Relaxed structures: Co4PtNi

Hydrostatic pressure was applied to Co4PtNi. The atoms and the lattice relaxed at each pressure.

Co4PtNi (P6/mmm), spin-polarized, relaxed in r2SCAN+rVV10:
{"group": "P6/mmm", "cell": {"a": 4.031, "c": 4.967}, "sites": [["Co", "4h", "1/3", "2/3", 0.24], ["Ni", "1a", 0, 0, 0], ["Pt", "1b", 0, 0, 0.5]]}

Co4PtNi (P6/mmm), spin-polarized, relaxed in HSE06:
{"group": "P6/mmm", "cell": {"a": 4.092, "c": 5.024}, "sites": [["Co", "4h", "1/3", "2/3", 0.2417], ["Ni", "1a", 0, 0, 0], ["Pt", "1b", 0, 0, 0.5]]}

Co4PtNi (P6/mmm), at 3 GPa, spin-polarized, relaxed in r2SCAN:
{"group": "P6/mmm", "cell": {"a": 4.026, "c": 4.964}, "sites": [["Co", "4h", "1/3", "2/3", 0.2399], ["Ni", "1a", 0, 0, 0], ["Pt", "1b", 0, 0, 0.5]]}

Co4PtNi (P6/mmm), at 3 GPa, spin-polarized, relaxed in PBEsol:
{"group": "P6/mmm", "cell": {"a": 3.967, "c": 4.959}, "sites": [["Co", "4h", "1/3", "2/3", 0.2378], ["Ni", "1a", 0, 0, 0], ["Pt", "1b", 0, 0, 0.5]]}

Co4PtNi (P6/mmm), at 3 GPa, spin-polarized, relaxed in r2SCAN+rVV10:
{"group": "P6/mmm", "cell": {"a": 4.013, "c": 4.948}, "sites": [["Co", "4h", "1/3", "2/3", 0.2399], ["Ni", "1a", 0, 0, 0], ["Pt", "1b", 0, 0, 0.5]]}

Co4PtNi (P6/mmm), at 3 GPa, spin-polarized, relaxed in HSE06:
{"group": "P6/mmm", "cell": {"a": 4.069, "c": 4.995}, "sites": [["Co", "4h", "1/3", "2/3", 0.2413], ["Ni", "1a", 0, 0, 0], ["Pt", "1b", 0, 0, 0.5]]}

Co4PtNi (P6/mmm), at 6 GPa, spin-polarized, relaxed in r2SCAN:
{"group": "P6/mmm", "cell": {"a": 4.007, "c": 4.945}, "sites": [["Co", "4h", "1/3", "2/3", 0.2398], ["Ni", "1a", 0, 0, 0], ["Pt", "1b", 0, 0, 0.5]]}

Co4PtNi (P6/mmm), at 6 GPa, spin-polarized, relaxed in PBEsol:
{"group": "P6/mmm", "cell": {"a": 3.952, "c": 4.939}, "sites": [["Co", "4h", "1/3", "2/3", 0.2377], ["Ni", "1a", 0, 0, 0], ["Pt", "1b", 0, 0, 0.5]]}

Co4PtNi (P6/mmm), at 6 GPa, spin-polarized, relaxed in r2SCAN+rVV10:
{"group": "P6/mmm", "cell": {"a": 3.995, "c": 4.931}, "sites": [["Co", "4h", "1/3", "2/3", 0.2398], ["Ni", "1a", 0, 0, 0], ["Pt", "1b", 0, 0, 0.5]]}

Co4PtNi (P6/mmm), at 6 GPa, spin-polarized, relaxed in HSE06:
{"group": "P6/mmm", "cell": {"a": 4.047, "c": 4.968}, "sites": [["Co", "4h", "1/3", "2/3", 0.2411], ["Ni", "1a", 0, 0, 0], ["Pt", "1b", 0, 0, 0.5]]}

Co4PtNi (P6/mmm), at 9 GPa, spin-polarized, relaxed in r2SCAN:
{"group": "P6/mmm", "cell": {"a": 3.99, "c": 4.928}, "sites": [["Co", "4h", "1/3", "2/3", 0.2397], ["Ni", "1a", 0, 0, 0], ["Pt", "1b", 0, 0, 0.5]]}

Co4PtNi (P6/mmm), at 9 GPa, spin-polarized, relaxed in PBEsol:
{"group": "P6/mmm", "cell": {"a": 3.938, "c": 4.921}, "sites": [["Co", "4h", "1/3", "2/3", 0.2377], ["Ni", "1a", 0, 0, 0], ["Pt", "1b", 0, 0, 0.5]]}

Co4PtNi (P6/mmm), at 9 GPa, spin-polarized, relaxed in r2SCAN+rVV10:
{"group": "P6/mmm", "cell": {"a": 3.978, "c": 4.914}, "sites": [["Co", "4h", "1/3", "2/3", 0.2397], ["Ni", "1a", 0, 0, 0], ["Pt", "1b", 0, 0, 0.5]]}

Co4PtNi (P6/mmm), at 9 GPa, spin-polarized, relaxed in HSE06:
{"group": "P6/mmm", "cell": {"a": 4.029, "c": 4.945}, "sites": [["Co", "4h", "1/3", "2/3", 0.241], ["Ni", "1a", 0, 0, 0], ["Pt", "1b", 0, 0, 0.5]]}

Co4PtNi (P6/mmm), at 12 GPa, spin-polarized, relaxed in r2SCAN:
{"group": "P6/mmm", "cell": {"a": 3.974, "c": 4.912}, "sites": [["Co", "4h", "1/3", "2/3", 0.2396], ["Ni", "1a", 0, 0, 0], ["Pt", "1b", 0, 0, 0.5]]}

Co4PtNi (P6/mmm), at 12 GPa, spin-polarized, relaxed in PBEsol:
{"group": "P6/mmm", "cell": {"a": 3.924, "c": 4.903}, "sites": [["Co", "4h", "1/3", "2/3", 0.2377], ["Ni", "1a", 0, 0, 0], ["Pt", "1b", 0, 0, 0.5]]}

Co4PtNi (P6/mmm), at 12 GPa, spin-polarized, relaxed in r2SCAN+rVV10:
{"group": "P6/mmm", "cell": {"a": 3.962, "c": 4.898}, "sites": [["Co", "4h", "1/3", "2/3", 0.2396], ["Ni", "1a", 0, 0, 0], ["Pt", "1b", 0, 0, 0.5]]}

Co4PtNi (P6/mmm), at 12 GPa, spin-polarized, relaxed in HSE06:
{"group": "P6/mmm", "cell": {"a": 4.013, "c": 4.924}, "sites": [["Co", "4h", "1/3", "2/3", 0.2409], ["Ni", "1a", 0, 0, 0], ["Pt", "1b", 0, 0, 0.5]]}
